Relaxed structures: NbPtS4

In NbPtS4 at 1 GPa, every Pt atom was replaced by Mo, Sn, Hf or Ta. Each began in the structure of NbPtS4, and the atoms and the lattice relaxed at 1 GPa within its symmetry.

NbPtS4 (P2/m), at 1 GPa, relaxed in r2SCAN+rVV10 (VASP):
{"group": "P2/m", "cell": {"a": 5.534, "b": 3.51, "c": 5.999, "beta": 90.63}, "sites": [["Nb", "1f", 0, 0.5, 0.5], ["Pt", "1a", 0, 0, 0], ["S", "2m", 0.2592, 0, 0.6771], ["S", "2n", 0.2444, 0.5, 0.1609]]}

NbPtS4 (P2/m), at 1 GPa, relaxed in LDA (SIESTA):
{"group": "P2/m", "cell": {"a": 5.255, "b": 3.457, "c": 5.891, "beta": 91.09}, "sites": [["Nb", "1f", 0, 0.5, 0.5], ["Pt", "1a", 0, 0, 0], ["S", "2m", 0.2756, 0, 0.6752], ["S", "2n", 0.2604, 0.5, 0.1642]]}

NbMoS4 (P2/m), at 1 GPa, relaxed in PBE+D3(BJ) (VASP):
{"group": "P2/m", "cell": {"a": 5.601, "b": 3.236, "c": 5.665, "beta": 90.22}, "sites": [["Mo", "1a", 0, 0, 0], ["Nb", "1e", 0.5, 0.5, 0], ["S", "2m", 0.329, 0, 0.7216], ["S", "2n", 0.1626, 0.5, 0.2737]]}

NbMoS4 (P2/m), at 1 GPa, relaxed in LDA (SIESTA):
{"group": "P2/m", "cell": {"a": 5.579, "b": 3.221, "c": 5.586, "beta": 90.16}, "sites": [["Mo", "1a", 0, 0, 0], ["Nb", "1e", 0.5, 0.5, 0], ["S", "2m", 0.3289, 0, 0.7188], ["S", "2n", 0.1625, 0.5, 0.2764]]}

NbSnS4 (P2/m), at 1 GPa, relaxed in PBE+D3(BJ) (VASP):
{"group": "P2/m", "cell": {"a": 5.494, "b": 3.49, "c": 6.42, "beta": 90.74}, "sites": [["Nb", "1f", 0, 0.5, 0.5], ["S", "2m", 0.2624, 0, 0.3449], ["S", "2n", 0.2637, 0.5, 0.8126], ["Sn", "1a", 0, 0, 0]]}

NbSnS4 (P2/m), at 1 GPa, relaxed in LDA (SIESTA):
{"group": "P2/m", "cell": {"a": 5.367, "b": 3.476, "c": 6.422, "beta": 90.68}, "sites": [["Nb", "1f", 0, 0.5, 0.5], ["S", "2m", 0.2673, 0, 0.3469], ["S", "2n", 0.2705, 0.5, 0.8085], ["Sn", "1a", 0, 0, 0]]}

NbHfS4 (P2/m), at 1 GPa, relaxed in PBE+D3(BJ) (VASP):
{"group": "P2/m", "cell": {"a": 5.649, "b": 3.426, "c": 5.969, "beta": 90.29}, "sites": [["Hf", "1a", 0, 0, 0], ["Nb", "1f", 0, 0.5, 0.5], ["S", "2m", 0.2671, 0, 0.3393], ["S", "2n", 0.2686, 0.5, 0.8274]]}

NbHfS4 (P2/m), at 1 GPa, relaxed in LDA (SIESTA):
{"group": "P2/m", "cell": {"a": 5.565, "b": 3.396, "c": 5.908, "beta": 90.17}, "sites": [["Hf", "1a", 0, 0, 0], ["Nb", "1f", 0, 0.5, 0.5], ["S", "2m", 0.2706, 0, 0.3385], ["S", "2n", 0.2717, 0.5, 0.8278]]}

NbTaS4 (P2/m), at 1 GPa, relaxed in PBE+D3(BJ) (VASP):
{"group": "P2/m", "cell": {"a": 5.683, "b": 3.311, "c": 5.736, "beta": 90.07}, "sites": [["Nb", "1f", 0, 0.5, 0.5], ["S", "2m", 0.2734, 0, 0.3322], ["S", "2n", 0.2727, 0.5, 0.8347], ["Ta", "1a", 0, 0, 0]]}

NbTaS4 (P2/m), at 1 GPa, relaxed in r2SCAN+rVV10 (VASP):
{"group": "P2/m", "cell": {"a": 5.837, "b": 3.368, "c": 5.84, "beta": 90.04}, "sites": [["Nb", "1e", 0.5, 0.5, 0], ["S", "2m", 0.3302, 0, 0.2626], ["S", "2n", 0.1634, 0.5, 0.7393], ["Ta", "1a", 0, 0, 0]]}

NbTaS4 (P2/m), at 1 GPa, relaxed in LDA (SIESTA):
{"group": "P2/m", "cell": {"a": 5.595, "b": 3.288, "c": 5.695, "beta": 90.05}, "sites": [["Nb", "1f", 0, 0.5, 0.5], ["S", "2m", 0.2763, 0, 0.3313], ["S", "2n", 0.2751, 0.5, 0.8355], ["Ta", "1a", 0, 0, 0]]}
